Orthorhombic Sc4AsSb3 from first principles

The starting structure is a calculated one from the Alexandria database (agm006021784).

Method
Our DFT code relaxed the cell in r2SCAN, with our DFT code's soft PAW datasets, plane waves to 500 eV, Gaussian smearing of 0.1 eV. A copy was also relaxed with the hybrid HSE06 (our DFT code), PBEsol (our DFT code) and the machine-learned potential MACE-MPA-0.

Computing times, on virtual CPUs of a shared AMD EPYC server
Method | k-points | One run
r2SCAN (our DFT code) | 6×6×9 | 66 s on 1 CPU
r2SCAN (VASP) | 6×6×9 | not given
PBEsol (our DFT code) | 6×6×9 | 39 s on 1 CPU
mBEEF (VASP) | 6×6×9 | not given
r2SCAN+SOC (our DFT code) | 6×6×9 | 66 s on 4 CPUs
HSE06 (our DFT code) | 5×5×7 | 37 s on 6 CPUs
MACE-MPA-0 | n/a | under 1 s on 1 CPU
One run is the wall time to compute the 8-atom cell from scratch, at fixed geometry with those k-points, plus any analysis of its bands, orbitals and charges, which differs between methods.

HSE06 tends to make a metal's bands too wide and its moments too large, so a GGA is often nearer to measurement. The density of states is a broadened average over interpolated bands, and can be 20% or more from the value at the Fermi level itself.

Structure
The crystal is orthorhombic (Cmmm). Its primitive cell in fractional coordinates:
a, b, c = 7.089, 7.089, 4.078 Å; α, β, γ = 90°, 90°, 109.35°
Sc 0.2362 0.2362 0
Sc 0.7638 0.7638 0
Sc 0.7575 0.2425 0.5
Sc 0.2425 0.7575 0.5
As 0 0 0.5
Sb 0.5 0.5 0.5
Sb 0 0.5 0
Sb 0.5 0 0

Properties
Property | r2SCAN | HSE06 | PBEsol | MACE-MPA-0
Formation energy (eV/atom) | −1.233 | −1.234 | −1.074 | −1.023
Volume per atom (Å³) | 24.17 | 24.01 | 23.24 | 24.32
Bulk modulus (GPa) | n/a | 76 | 77 | 70
Density of states at E_F (states/eV per atom) | 0.14 | 0.10 | 0.18 | n/a
Shear modulus (GPa) | n/a | 45 | 42 | 42
Debye temperature from elasticity (K) | n/a | 330 | 318 | 323
Highest phonon at Γ (cm⁻¹) | 266 | 273 | 263 | 249

It has no band gap in r2SCAN, and the states at the Fermi level are mainly Sc d and Sb p. It has none in HSE06 either.

Stability
At 0 K, r2SCAN finds no imaginary vibration at the zone centre.